Relaxed structures: Zr2Ta2MoC5

In Zr2Ta2MoC5, one Ta atom in 6 (site 1 of 2) was replaced by Nb or Sn. All runs used one cell of 30 atoms, in which the atoms and the lattice relaxed.

Zr2Ta2MoC5 (Cm), relaxed in r2SCAN:
{"group": "Cm", "cell": {"a": 5.558, "b": 3.21, "c": 13.193, "beta": 98.06}, "sites": [["C", "2a", 0.004, 0.5, 0.5122], ["C", "2a", 0.0992, 0, 0.2976], ["C", "2a", 0.1952, 0.5, 0.0855], ["C", "2a", 0.2992, 0, 0.8974], ["C", "2a", 0.402, 0.5, 0.706], ["Mo", "2a", 0.4978, 0.5, 0.9935], ["Ta", "2a", 0.1017, 0.5, 0.8048], ["Ta", "2a", 0.2022, 0, 0.6069], ["Zr", "2a", 0.3012, 0.5, 0.4038], ["Zr", "2a", 0.3976, 0, 0.1924]]}

Zr2Ta2MoC5 (Cm), relaxed in PBEsol:
{"group": "Cm", "cell": {"a": 5.52, "b": 3.188, "c": 13.102, "beta": 98.06}, "sites": [["C", "2a", 0.0038, 0.5, 0.5117], ["C", "2a", 0.0992, 0, 0.2975], ["C", "2a", 0.1952, 0.5, 0.0853], ["C", "2a", 0.2996, 0, 0.8986], ["C", "2a", 0.4019, 0.5, 0.706], ["Mo", "2a", 0.4979, 0.5, 0.9936], ["Ta", "2a", 0.1015, 0.5, 0.8044], ["Ta", "2a", 0.2022, 0, 0.607], ["Zr", "2a", 0.3012, 0.5, 0.4037], ["Zr", "2a", 0.3975, 0, 0.1923]]}

Zr2Ta2MoC5 (Cm), relaxed in HSE06:
{"group": "Cm", "cell": {"a": 5.533, "b": 3.195, "c": 13.128, "beta": 98.07}, "sites": [["C", "2a", 0.0038, 0.5, 0.5116], ["C", "2a", 0.099, 0, 0.2971], ["C", "2a", 0.1952, 0.5, 0.0853], ["C", "2a", 0.2995, 0, 0.8985], ["C", "2a", 0.4021, 0.5, 0.7063], ["Mo", "2a", 0.4977, 0.5, 0.9932], ["Ta", "2a", 0.1021, 0.5, 0.8059], ["Ta", "2a", 0.2021, 0, 0.6067], ["Zr", "2a", 0.3011, 0.5, 0.4034], ["Zr", "2a", 0.3974, 0, 0.1919]]}

Nb substituting for Ta (site 1 of 2) in Zr2Ta2MoC5 (Cm), 1 in 6, relaxed in r2SCAN:
30
Lattice="4.8151 -2.78 0.0004 4.8158 2.7811 0.0002 -1.6043 0.9262 13.0666" pbc="T T T"
Mo 3.224 0.006 0.083
Mo 6.405 0.01 0.083
Mo 4.817 2.767 0.083
C 3.21 -1.854 1.338
C 1.606 0.927 1.338
C 4.815 0.928 1.346
Ta 1.606 -0.927 2.556
Ta 4.816 -0.927 2.556
Ta 3.21 1.854 2.555
C 0 0.015 3.834
C 3.197 -0.007 3.834
C 6.434 -0.007 3.835
Ta 3.211 -1.854 5.14
Ta 1.606 0.927 5.14
Nb 4.817 0.927 5.125
C 1.619 -0.919 6.382
C 4.816 -0.942 6.382
C 3.198 1.861 6.381
Zr 3.213 0.001 7.79
Zr 6.418 0.002 7.79
Zr 4.816 2.778 7.79
C 3.211 -1.854 9.18
C 1.606 0.927 9.18
C 4.816 0.927 9.177
Zr 3.21 1.855 10.549
Zr 1.606 -0.926 10.556
Zr 4.816 -0.928 10.557
C 3.211 0.001 11.949
C 4.815 2.78 11.949
C 6.421 0 11.951

Nb substituting for Ta (site 1 of 2) in Zr2Ta2MoC5 (Cm), 1 in 6, relaxed in PBEsol:
30
Lattice="4.7818 -2.7608 0.0007 4.7823 2.7617 0.0003 -1.5926 0.9195 12.9737" pbc="T T T"
Mo 3.194 0.002 0.083
Mo 6.368 0.005 0.082
Mo 4.783 2.756 0.083
C 3.188 -1.841 1.313
C 1.595 0.921 1.313
C 4.782 0.921 1.318
Ta 4.782 -0.917 2.542
Ta 3.191 1.84 2.541
Ta 6.374 1.84 2.542
C 0.001 0.012 3.809
C 3.178 -0.006 3.81
C 6.387 -0.006 3.81
Ta 3.189 -1.841 5.101
Ta 1.595 0.92 5.101
Nb 4.784 0.92 5.092
C 1.605 -0.915 6.341
C 4.783 -0.932 6.342
C 3.179 1.846 6.341
Zr 3.191 0.001 7.736
Zr 6.375 0.001 7.736
Zr 4.783 2.759 7.736
C 3.189 -1.841 9.116
C 1.595 0.92 9.116
C 4.783 0.92 9.114
Zr 1.596 -0.92 10.481
Zr 4.783 -0.921 10.481
Zr 3.188 1.841 10.478
C 0.001 -0.001 11.866
C 3.189 0 11.867
C 6.376 0.001 11.869

Nb substituting for Ta (site 1 of 2) in Zr2Ta2MoC5 (Cm), 1 in 6, relaxed in HSE06:
30
Lattice="4.7917 -2.7665 0.0002 4.7924 2.7678 0.0001 -1.5968 0.9219 13.0003" pbc="T T T"
Mo 3.215 0.011 0.085
Mo 6.36 0.018 0.086
Mo 4.794 2.745 0.085
C 1.598 0.923 1.314
C 4.791 0.924 1.331
C 7.987 0.923 1.315
Ta 1.602 -0.919 2.532
Ta 4.792 -0.928 2.533
Ta 3.19 1.848 2.53
C 0 0.011 3.814
C 3.185 -0.005 3.814
C 6.4 -0.005 3.814
Ta 3.197 -1.845 5.118
Ta 1.599 0.921 5.118
Nb 4.793 0.923 5.099
C 1.609 -0.916 6.355
C 4.793 -0.935 6.355
C 3.184 1.851 6.355
Zr 3.198 0.001 7.753
Zr 6.387 0.002 7.753
Zr 4.794 2.765 7.753
C 3.195 -1.845 9.138
C 1.598 0.922 9.138
C 4.793 0.923 9.134
Zr 1.598 -0.922 10.51
Zr 4.792 -0.923 10.51
Zr 3.194 1.846 10.494
C 3.195 0.003 11.89
C 6.392 0 11.893
C 4.791 2.767 11.89

Sn substituting for Ta (site 1 of 2) in Zr2Ta2MoC5 (Cm), 1 in 6, relaxed in r2SCAN:
30
Lattice="4.8424 -2.7958 0.0002 4.8423 2.7955 0.0001 -1.6137 0.9317 13.0859" pbc="T T T"
Mo 4.841 -2.7 0.088
Mo 3.144 -0.047 0.088
Mo 6.537 -0.047 0.092
C 3.231 -1.863 1.342
C 1.615 0.929 1.342
C 4.842 0.932 1.298
Ta 4.846 -0.899 2.513
Ta 3.26 1.845 2.513
Ta 6.43 1.844 2.513
C 0 0.005 3.819
C 3.224 -0.003 3.819
C 6.462 -0.003 3.818
Ta 3.228 -1.864 5.125
Ta 1.614 0.932 5.125
Sn 4.842 0.932 5.242
C 4.843 -0.997 6.401
C 1.671 -0.9 6.401
C 3.172 1.896 6.407
Zr 3.227 0.002 7.832
Zr 6.459 -0.002 7.833
Zr 4.84 2.796 7.832
C 3.228 -1.862 9.198
C 1.612 0.931 9.198
C 4.843 0.931 9.204
Zr 4.843 -0.931 10.555
Zr 3.23 1.863 10.613
Zr 6.456 1.863 10.555
C 0.004 0.003 11.966
C 3.227 -0.005 11.966
C 6.453 0.002 11.967

Sn substituting for Ta (site 1 of 2) in Zr2Ta2MoC5 (Cm), 1 in 6, relaxed in PBEsol:
30
Lattice="4.8085 -2.7762 0.0001 4.8084 2.7761 0 -1.6027 0.9253 12.997" pbc="T T T"
Mo 4.808 -2.706 0.086
Mo 3.144 -0.035 0.086
Mo 6.471 -0.034 0.087
C 3.207 -1.85 1.317
C 1.603 0.924 1.317
C 4.808 0.926 1.266
Ta 4.811 -0.901 2.497
Ta 3.227 1.838 2.496
Ta 6.391 1.836 2.497
C 0 0.006 3.79
C 3.2 -0.003 3.79
C 6.417 -0.004 3.79
Ta 1.603 0.926 5.091
Ta 8.013 0.925 5.091
Sn 4.808 0.926 5.211
C 4.808 -0.993 6.368
C 1.661 -0.892 6.368
C 3.148 1.884 6.373
Zr 3.205 0.001 7.782
Zr 6.412 -0.001 7.783
Zr 4.807 2.776 7.782
C 3.206 -1.85 9.139
C 1.602 0.925 9.139
C 4.809 0.925 9.144
Zr 1.603 -0.926 10.493
Zr 4.809 -0.925 10.493
Zr 3.207 1.85 10.529
C 0 0 11.886
C 3.206 0 11.886
C 6.412 0 11.886

Sn substituting for Ta (site 1 of 2) in Zr2Ta2MoC5 (Cm), 1 in 6, relaxed in HSE06:
30
Lattice="4.8181 -2.7818 0.0005 4.8183 2.782 0.0003 -1.605 0.9267 13.0256" pbc="T T T"
Mo 4.813 -2.666 0.087
Mo 3.109 -0.054 0.087
Mo 6.522 -0.056 0.094
C 3.215 -1.853 1.327
C 1.606 0.924 1.327
C 4.818 0.927 1.266
Ta 4.822 -0.887 2.507
Ta 3.251 1.832 2.507
Ta 6.392 1.831 2.507
C 0 0.002 3.8
C 3.211 -0.001 3.801
C 6.427 -0.002 3.799
Ta 3.213 -1.855 5.1
Ta 1.607 0.927 5.099
Sn 4.819 0.927 5.227
C 4.819 -0.988 6.38
C 1.659 -0.898 6.38
C 3.161 1.884 6.386
Zr 3.211 0.002 7.793
Zr 6.428 -0.002 7.793
Zr 4.816 2.782 7.793
C 3.213 -1.852 9.159
C 1.604 0.925 9.159
C 4.82 0.926 9.167
Zr 4.819 -0.926 10.5
Zr 6.424 1.853 10.5
Zr 3.214 1.853 10.573
C 0.008 0.005 11.913
C 3.212 -0.009 11.913
C 6.418 0.004 11.913
